Relaxed structures: ZnS

The amount of P in ZnS was varied, by putting it in place of one S atom in cells of 32, 16 and 8 atoms. In each cell the atoms and the lattice relaxed.

ZnS (F-43m), relaxed in PBE+D3 (CP2K):
{"group": "F-43m", "cell": {"a": 5.389}, "sites": [["S", "4c", 0.25, 0.25, 0.25], ["Zn", "4a", 0, 0, 0]]}

P substituting for S in ZnS (F-43m), 6.25% P, relaxed in r2SCAN (VASP):
{"group": "I-43m", "cell": {"a": 10.775}, "sites": [["P", "2a", 0, 0, 0], ["S", "6b", 0, 0, 0.5], ["S", "24g", 0.0006, 0.2507, 0.7493], ["Zn", "8c", 0.123, 0.123, 0.877], ["Zn", "24g", 0.1246, 0.1246, 0.3741]]}

P substituting for S in ZnS (F-43m), 6.25% P, relaxed in PBEsol (VASP):
{"group": "I-43m", "cell": {"a": 10.719}, "sites": [["P", "2a", 0, 0, 0], ["S", "6b", 0, 0, 0.5], ["S", "24g", 0.0006, 0.2507, 0.7493], ["Zn", "8c", 0.1231, 0.1231, 0.8769], ["Zn", "24g", 0.1246, 0.1246, 0.3741]]}

P substituting for S in ZnS (F-43m), 12.5% P, relaxed in r2SCAN (VASP):
{"group": "F-43m", "cell": {"a": 10.78}, "sites": [["P", "4d", 0.25, 0.25, 0.75], ["S", "4c", 0.25, 0.25, 0.25], ["S", "24f", 0, 0, 0.2505], ["Zn", "16e", 0.1248, 0.1248, 0.1248], ["Zn", "16e", 0.1266, 0.1266, 0.6266]]}

P substituting for S in ZnS (F-43m), 12.5% P, relaxed in PBEsol (VASP):
{"group": "F-43m", "cell": {"a": 10.723}, "sites": [["P", "4d", 0.25, 0.25, 0.75], ["S", "4c", 0.25, 0.25, 0.25], ["S", "24f", 0, 0, 0.2506], ["Zn", "16e", 0.1248, 0.1248, 0.1248], ["Zn", "16e", 0.1265, 0.1265, 0.6265]]}

P substituting for S in ZnS (F-43m), 12.5% P, relaxed in PBE+D3 (CP2K):
{"group": "F-43m", "cell": {"a": 10.785}, "sites": [["P", "4d", 0.25, 0.25, 0.75], ["S", "4c", 0.25, 0.25, 0.25], ["S", "24f", 0, 0, 0.2504], ["Zn", "16e", 0.1248, 0.1248, 0.1248], ["Zn", "16e", 0.1259, 0.1259, 0.6259]]}

P substituting for S in ZnS (F-43m), 25% P, relaxed in r2SCAN (VASP):
{"group": "P-43m", "cell": {"a": 5.396}, "sites": [["P", "1a", 0, 0, 0], ["S", "3c", 0, 0.5, 0.5], ["Zn", "4e", 0.2479, 0.2479, 0.7521]]}

P substituting for S in ZnS (F-43m), 25% P, relaxed in PBEsol (VASP):
{"group": "P-43m", "cell": {"a": 5.367}, "sites": [["P", "1a", 0, 0, 0], ["S", "3c", 0, 0.5, 0.5], ["Zn", "4e", 0.2479, 0.2479, 0.7521]]}

P substituting for S in ZnS (F-43m), 25% P, relaxed in PBE+D3 (CP2K):
{"group": "P-43m", "cell": {"a": 5.4}, "sites": [["P", "1a", 0, 0, 0], ["S", "3c", 0, 0.5, 0.5], ["Zn", "4e", 0.2468, 0.2468, 0.7532]]}
